Relaxed structures: HfZr3N4

In HfZr3N4, every Hf atom was replaced by Ti or Nb. Each began in the structure of HfZr3N4, and the atoms and the lattice relaxed within its symmetry.

HfZr3N4 (Pmmm), relaxed in PBEsol (our DFT code):
{"group": "Pmmm", "cell": {"a": 3.204, "b": 4.542, "c": 6.43}, "sites": [["Hf", "1e", 0, 0.5, 0], ["N", "1a", 0, 0, 0], ["N", "1c", 0, 0, 0.5], ["N", "2t", 0.5, 0.5, 0.2438], ["Zr", "1g", 0, 0.5, 0.5], ["Zr", "2s", 0.5, 0, 0.2519]]}

HfZr3N4 (Pmmm), relaxed in SOGGA11 (VASP):
{"group": "Pmmm", "cell": {"a": 3.211, "b": 4.547, "c": 6.441}, "sites": [["Hf", "1e", 0, 0.5, 0], ["N", "1a", 0, 0, 0], ["N", "1c", 0, 0, 0.5], ["N", "2t", 0.5, 0.5, 0.2434], ["Zr", "1g", 0, 0.5, 0.5], ["Zr", "2s", 0.5, 0, 0.2528]]}

TiZr3N4 (Pmmm), relaxed in PBEsol (our DFT code):
{"group": "Pmmm", "cell": {"a": 3.162, "b": 4.488, "c": 6.333}, "sites": [["N", "1a", 0, 0, 0], ["N", "1c", 0, 0, 0.5], ["N", "2t", 0.5, 0.5, 0.2388], ["Ti", "1e", 0, 0.5, 0], ["Zr", "1g", 0, 0.5, 0.5], ["Zr", "2s", 0.5, 0, 0.2451]]}

TiZr3N4 (Pmmm), relaxed in SOGGA11 (VASP):
{"group": "Pmmm", "cell": {"a": 3.174, "b": 4.496, "c": 6.349}, "sites": [["N", "1a", 0, 0, 0], ["N", "1c", 0, 0, 0.5], ["N", "2t", 0.5, 0.5, 0.2431], ["Ti", "1e", 0, 0.5, 0], ["Zr", "1g", 0, 0.5, 0.5], ["Zr", "2s", 0.5, 0, 0.2444]]}

TiZr3N4 (Pmmm), relaxed in r2SCAN (our DFT code):
{"group": "Pmmm", "cell": {"a": 3.186, "b": 4.52, "c": 6.38}, "sites": [["N", "1a", 0, 0, 0], ["N", "1c", 0, 0, 0.5], ["N", "2t", 0.5, 0.5, 0.2398], ["Ti", "1e", 0, 0.5, 0], ["Zr", "1g", 0, 0.5, 0.5], ["Zr", "2s", 0.5, 0, 0.2444]]}

NbZr3N4 (Pmmm), relaxed in PBEsol (our DFT code):
{"group": "Pmmm", "cell": {"a": 3.194, "b": 4.505, "c": 6.367}, "sites": [["N", "1a", 0, 0, 0], ["N", "1c", 0, 0, 0.5], ["N", "2t", 0.5, 0.5, 0.2486], ["Nb", "1e", 0, 0.5, 0], ["Zr", "1g", 0, 0.5, 0.5], ["Zr", "2s", 0.5, 0, 0.2456]]}

NbZr3N4 (Pmmm), relaxed in SOGGA11 (VASP):
{"group": "Pmmm", "cell": {"a": 3.193, "b": 4.507, "c": 6.368}, "sites": [["N", "1a", 0, 0, 0], ["N", "1c", 0, 0, 0.5], ["N", "2t", 0.5, 0.5, 0.2478], ["Nb", "1e", 0, 0.5, 0], ["Zr", "1g", 0, 0.5, 0.5], ["Zr", "2s", 0.5, 0, 0.2454]]}

NbZr3N4 (Pmmm), relaxed in r2SCAN (our DFT code):
{"group": "Pmmm", "cell": {"a": 3.218, "b": 4.538, "c": 6.419}, "sites": [["N", "1a", 0, 0, 0], ["N", "1c", 0, 0, 0.5], ["N", "2t", 0.5, 0.5, 0.2508], ["Nb", "1e", 0, 0.5, 0], ["Zr", "1g", 0, 0.5, 0.5], ["Zr", "2s", 0.5, 0, 0.2442]]}

NbZr3N4 (Pmmm), held on the lattice of HfZr3N4, relaxed in PBEsol (our DFT code):
{"group": "Pmmm", "cell": {"a": 3.205, "b": 4.541, "c": 6.43}, "sites": [["N", "1a", 0, 0, 0], ["N", "1c", 0, 0, 0.5], ["N", "2t", 0.5, 0.5, 0.2488], ["Nb", "1e", 0, 0.5, 0], ["Zr", "1g", 0, 0.5, 0.5], ["Zr", "2s", 0.5, 0, 0.2452]]}

NbZr3N4 (Pmmm), held on the lattice of HfZr3N4, relaxed in SOGGA11 (VASP):
{"group": "Pmmm", "cell": {"a": 3.211, "b": 4.547, "c": 6.442}, "sites": [["N", "1a", 0, 0, 0], ["N", "1c", 0, 0, 0.5], ["N", "2t", 0.5, 0.5, 0.248], ["Nb", "1e", 0, 0.5, 0], ["Zr", "1g", 0, 0.5, 0.5], ["Zr", "2s", 0.5, 0, 0.245]]}

NbZr3N4 (Pmmm), held on the lattice of HfZr3N4, relaxed in r2SCAN (our DFT code):
{"group": "Pmmm", "cell": {"a": 3.227, "b": 4.572, "c": 6.478}, "sites": [["N", "1a", 0, 0, 0], ["N", "1c", 0, 0, 0.5], ["N", "2t", 0.5, 0.5, 0.2512], ["Nb", "1e", 0, 0.5, 0], ["Zr", "1g", 0, 0.5, 0.5], ["Zr", "2s", 0.5, 0, 0.2437]]}
